Cs2HfBrI5 (I4mm)

The starting structure is a calculated one from the Alexandria database (agm005167803).

The geometry is from r2SCAN (our DFT code, 500 eV cutoff) under symmetry constraints. Single-point runs followed with the hybrid HSE06 (our DFT code). Values from PBEsol (our DFT code) follow a separate relaxation.

Computing times, on virtual CPUs of a shared AMD EPYC server
Method | k-points | One run
r2SCAN (our DFT code) | 4×4×4 | 77 s on 1 CPU
PBEsol (our DFT code) | 4×4×4 | 42 s on 1 CPU
r2SCAN+SOC (our DFT code) | 4×4×4 | 77 s on 4 CPUs
TASK (GPAW) | 4×4×4 | not given
HSE06 (our DFT code) | 2×2×2 | 58 s on 1 CPU
DD-r2SCANH+SOC (our DFT code) | 2×2×2 | 3.2 min on 4 CPUs
One run is the wall time to compute the 9-atom cell from scratch, at fixed geometry with those k-points, plus any analysis of its bands, orbitals and charges, which differs between methods. One run of DD-r2SCANH+SOC (our DFT code) leaves out the run for its permittivity.

Spin-orbit coupling is left out of the properties listed below, though the crystal holds I. The formation energy's elemental references include the Br2 molecule and the I2 molecule.

data_Cs2HfBrI5
_symmetry_space_group_name_H-M 'I4mm'
_symmetry_Int_Tables_number 107
_cell_length_a 8.321
_cell_length_b 8.321
_cell_length_c 11.566
_cell_angle_alpha 90
_cell_angle_beta 90
_cell_angle_gamma 90
loop_
_atom_site_label
_atom_site_fract_x
_atom_site_fract_y
_atom_site_fract_z
Br1 0 0 0.9775
I1 0 0 0.5064
I2 0.257 0.257 0.2501
Cs1 0 0.5 0.4999
Hf1 0 0 0.7536

Hf has 1 Br at 2.59 and 5 I at 2.86 Å.

Property | Method and value
Band gap (eV) | r2SCAN gives 2.51, HSE06 gives 3.12, PBEsol gives 2.02
Formation energy (eV/atom) | r2SCAN gives −1.692, PBEsol gives −1.527
Volume per atom (Å³) | r2SCAN gives 44.49, PBEsol gives 41.52
Mean electronic permittivity | r2SCAN gives 3.65, PBEsol gives 4.30
Highest TO phonon at Γ (cm⁻¹) | r2SCAN gives 190, PBEsol gives 191

In r2SCAN the gap is nearly direct; the valence edge is mainly I p; the conduction edge is mainly Hf d. The hybrid DD-r2SCANH+SOC in our DFT code disagrees on the band gap, giving 3.95 eV.

At 0 K, r2SCAN finds a vibration that is very soft or unstable.